Relaxed structures: NbPt3S8

Biaxial strain was applied to NbPt3S8 in the (0001) plane. Positive strain is tensile. The atoms and the rest of the lattice relaxed, so that the only stress is the imposed one.

NbPt3S8 (P-3m1), +1.2% biaxial strain in the (0001) plane, relaxed in r2SCAN+D3(BJ) (VASP):
{"group": "P-3m1", "cell": {"a": 3.549, "c": 21.041}, "sites": [["Nb", "1b", 0, 0, 0.5], ["Pt", "1a", 0, 0, 0], ["Pt", "2c", 0, 0, 0.2413], ["S", "2d", "1/3", "2/3", 0.0581], ["S", "2d", "1/3", "2/3", 0.2997], ["S", "2d", "1/3", "2/3", 0.5688], ["S", "2d", "1/3", "2/3", 0.8166]]}

NbPt3S8 (P-3m1), +1.2% biaxial strain in the (0001) plane, relaxed in rev-vdW-DF2 (VASP):
{"group": "P-3m1", "cell": {"a": 3.57, "c": 20.532}, "sites": [["Nb", "1b", 0, 0, 0.5], ["Pt", "1a", 0, 0, 0], ["Pt", "2c", 0, 0, 0.2391], ["S", "2d", "1/3", "2/3", 0.0599], ["S", "2d", "1/3", "2/3", 0.2993], ["S", "2d", "1/3", "2/3", 0.5709], ["S", "2d", "1/3", "2/3", 0.8205]]}

NbPt3S8 (P-3m1), +2.4% biaxial strain in the (0001) plane, relaxed in r2SCAN+D3(BJ) (VASP):
{"group": "P-3m1", "cell": {"a": 3.591, "c": 20.662}, "sites": [["Nb", "1b", 0, 0, 0.5], ["Pt", "1a", 0, 0, 0], ["Pt", "2c", 0, 0, 0.2396], ["S", "2d", "1/3", "2/3", 0.0581], ["S", "2d", "1/3", "2/3", 0.298], ["S", "2d", "1/3", "2/3", 0.5692], ["S", "2d", "1/3", "2/3", 0.8182]]}

NbPt3S8 (P-3m1), +2.4% biaxial strain in the (0001) plane, relaxed in rev-vdW-DF2 (VASP):
{"group": "P-3m1", "cell": {"a": 3.612, "c": 20.159}, "sites": [["Nb", "1b", 0, 0, 0.5], ["Pt", "1a", 0, 0, 0], ["Pt", "2c", 0, 0, 0.2377], ["S", "2d", "1/3", "2/3", 0.0599], ["S", "2d", "1/3", "2/3", 0.2978], ["S", "2d", "1/3", "2/3", 0.5713], ["S", "2d", "1/3", "2/3", 0.8219]]}

NbPt3S8 (P-3m1), +3.6% biaxial strain in the (0001) plane, relaxed in r2SCAN+D3(BJ) (VASP):
{"group": "P-3m1", "cell": {"a": 3.633, "c": 20.312}, "sites": [["Nb", "1b", 0, 0, 0.5], ["Pt", "1a", 0, 0, 0], ["Pt", "2c", 0, 0, 0.2381], ["S", "2d", "1/3", "2/3", 0.058], ["S", "2d", "1/3", "2/3", 0.2964], ["S", "2d", "1/3", "2/3", 0.5695], ["S", "2d", "1/3", "2/3", 0.8196]]}

NbPt3S8 (P-3m1), +3.6% biaxial strain in the (0001) plane, relaxed in rev-vdW-DF2 (VASP):
{"group": "P-3m1", "cell": {"a": 3.654, "c": 19.826}, "sites": [["Nb", "1b", 0, 0, 0.5], ["Pt", "1a", 0, 0, 0], ["Pt", "2c", 0, 0, 0.2366], ["S", "2d", "1/3", "2/3", 0.0598], ["S", "2d", "1/3", "2/3", 0.2966], ["S", "2d", "1/3", "2/3", 0.5715], ["S", "2d", "1/3", "2/3", 0.8229]]}

NbPt3S8 (P-3m1), +3.6% biaxial strain in the (0001) plane, other dimensions held, relaxed in r2SCAN+D3(BJ) (VASP):
{"group": "P-3m1", "cell": {"a": 3.633, "c": 21.428}, "sites": [["Nb", "1b", 0, 0, 0.5], ["Pt", "1a", 0, 0, 0], ["Pt", "2c", 0, 0, 0.24], ["S", "2d", "1/3", "2/3", 0.0553], ["S", "2d", "1/3", "2/3", 0.2955], ["S", "2d", "1/3", "2/3", 0.5661], ["S", "2d", "1/3", "2/3", 0.8152]]}

NbPt3S8 (P-3m1), +3.6% biaxial strain in the (0001) plane, other dimensions held, relaxed in rev-vdW-DF2 (VASP):
{"group": "P-3m1", "cell": {"a": 3.654, "c": 20.946}, "sites": [["Nb", "1b", 0, 0, 0.5], ["Pt", "1a", 0, 0, 0], ["Pt", "2c", 0, 0, 0.2374], ["S", "2d", "1/3", "2/3", 0.0569], ["S", "2d", "1/3", "2/3", 0.2945], ["S", "2d", "1/3", "2/3", 0.568], ["S", "2d", "1/3", "2/3", 0.8192]]}
